Relaxed structures: Y2MnPt3Si4

In Y2MnPt3Si4, one Mn atom in 4 was replaced by Mg, Ni or Mo. All runs used one cell of 40 atoms, in which the atoms and the lattice relaxed.

Mg substituting for Mn in Y2MnPt3Si4 (P-4m2), 1 in 4, spin-polarized, relaxed in r2SCAN:
{"group": "I-4m2", "cell": {"a": 8.222, "c": 20.399}, "sites": [["Mg", "2a", 0, 0, 0], ["Mn", "2b", 0, 0, 0.5], ["Mn", "4f", 0, 0.5, 0.5012], ["Pt", "8g", 0.2496, 0.2496, 0.5], ["Pt", "8i", 0, 0.2499, 0.1886], ["Pt", "8i", 0, 0.2503, 0.6876], ["Si", "2c", 0, 0.5, 0.25], ["Si", "2d", 0, 0.5, 0.75], ["Si", "4e", 0, 0, 0.2505], ["Si", "8h", 0.2494, 0.2506, 0.75], ["Si", "8i", 0, 0.2509, 0.5694], ["Si", "8i", 0, 0.2604, 0.0711], ["Y", "8i", 0, 0.2496, 0.3736], ["Y", "8i", 0, 0.2513, 0.8728]]}

Mg substituting for Mn in Y2MnPt3Si4 (P-4m2), 1 in 4, spin-polarized, relaxed in PBEsol:
{"group": "I-4m2", "cell": {"a": 8.188, "c": 19.926}, "sites": [["Mg", "2a", 0, 0, 0], ["Mn", "2b", 0, 0, 0.5], ["Mn", "4f", 0, 0.5, 0.5017], ["Pt", "8g", 0.2497, 0.2497, 0.5], ["Pt", "8i", 0, 0.2496, 0.6871], ["Pt", "8i", 0, 0.2507, 0.186], ["Si", "2c", 0, 0.5, 0.25], ["Si", "2d", 0, 0.5, 0.75], ["Si", "4e", 0, 0, 0.2489], ["Si", "8h", 0.2492, 0.2508, 0.25], ["Si", "8i", 0, 0.2612, 0.5661], ["Si", "8i", 0, 0.2775, 0.0669], ["Y", "8i", 0, 0.2462, 0.3741], ["Y", "8i", 0, 0.2557, 0.8728]]}

Ni substituting for Mn in Y2MnPt3Si4 (P-4m2), 1 in 4, spin-polarized, relaxed in r2SCAN:
{"group": "I-4m2", "cell": {"a": 8.205, "c": 20.188}, "sites": [["Mn", "2b", 0, 0, 0.5], ["Mn", "4f", 0, 0.5, 0.5002], ["Ni", "2a", 0, 0, 0], ["Pt", "8g", 0.2469, 0.2469, 0.5], ["Pt", "8i", 0, 0.2484, 0.689], ["Pt", "8i", 0, 0.2507, 0.1852], ["Si", "2c", 0, 0.5, 0.25], ["Si", "2d", 0, 0.5, 0.75], ["Si", "4e", 0, 0, 0.248], ["Si", "8h", 0.2474, 0.2526, 0.25], ["Si", "8i", 0, 0.2386, 0.0654], ["Si", "8i", 0, 0.2504, 0.5701], ["Y", "8i", 0, 0.2508, 0.8754], ["Y", "8i", 0, 0.251, 0.3745]]}

Ni substituting for Mn in Y2MnPt3Si4 (P-4m2), 1 in 4, spin-polarized, relaxed in PBEsol:
{"group": "I-4m2", "cell": {"a": 8.147, "c": 19.841}, "sites": [["Mn", "2b", 0, 0, 0.5], ["Mn", "4f", 0, 0.5, 0.0003], ["Ni", "2a", 0, 0, 0], ["Pt", "8g", 0.2469, 0.2469, 0.5], ["Pt", "8i", 0, 0.2495, 0.6869], ["Pt", "8i", 0, 0.2509, 0.1841], ["Si", "2c", 0, 0.5, 0.25], ["Si", "2d", 0, 0.5, 0.75], ["Si", "4e", 0, 0, 0.2484], ["Si", "8h", 0.2482, 0.2518, 0.25], ["Si", "8i", 0, 0.255, 0.0625], ["Si", "8i", 0, 0.2618, 0.5665], ["Y", "8i", 0, 0.2498, 0.8762], ["Y", "8i", 0, 0.2503, 0.3751]]}

Mo substituting for Mn in Y2MnPt3Si4 (P-4m2), 1 in 4, spin-polarized, relaxed in r2SCAN:
{"group": "I-4m2", "cell": {"a": 8.227, "c": 20.288}, "sites": [["Mn", "2b", 0, 0, 0.5], ["Mn", "4f", 0, 0.5, 0.501], ["Mo", "2a", 0, 0, 0], ["Pt", "8g", 0.2446, 0.2446, 0.5], ["Pt", "8i", 0, 0.2487, 0.6885], ["Pt", "8i", 0, 0.2509, 0.1869], ["Si", "2c", 0, 0.5, 0.25], ["Si", "2d", 0, 0.5, 0.75], ["Si", "4e", 0, 0, 0.249], ["Si", "8h", 0.2487, 0.2513, 0.25], ["Si", "8i", 0, 0.2459, 0.0679], ["Si", "8i", 0, 0.248, 0.5699], ["Y", "8i", 0, 0.2492, 0.3737], ["Y", "8i", 0, 0.2509, 0.8729]]}

Mo substituting for Mn in Y2MnPt3Si4 (P-4m2), 1 in 4, spin-polarized, relaxed in PBEsol:
{"group": "I-4m2", "cell": {"a": 8.191, "c": 19.786}, "sites": [["Mn", "2b", 0, 0, 0.5], ["Mn", "4f", 0, 0.5, 0.5013], ["Mo", "2a", 0, 0, 0], ["Pt", "8g", 0.2462, 0.2462, 0.5], ["Pt", "8i", 0, 0.2495, 0.6862], ["Pt", "8i", 0, 0.2509, 0.1858], ["Si", "2c", 0, 0.5, 0.25], ["Si", "2d", 0, 0.5, 0.75], ["Si", "4e", 0, 0, 0.2495], ["Si", "8h", 0.2497, 0.2503, 0.25], ["Si", "8i", 0, 0.2575, 0.5649], ["Si", "8i", 0, 0.2609, 0.064], ["Y", "8i", 0, 0.2488, 0.3751], ["Y", "8i", 0, 0.25, 0.8743]]}
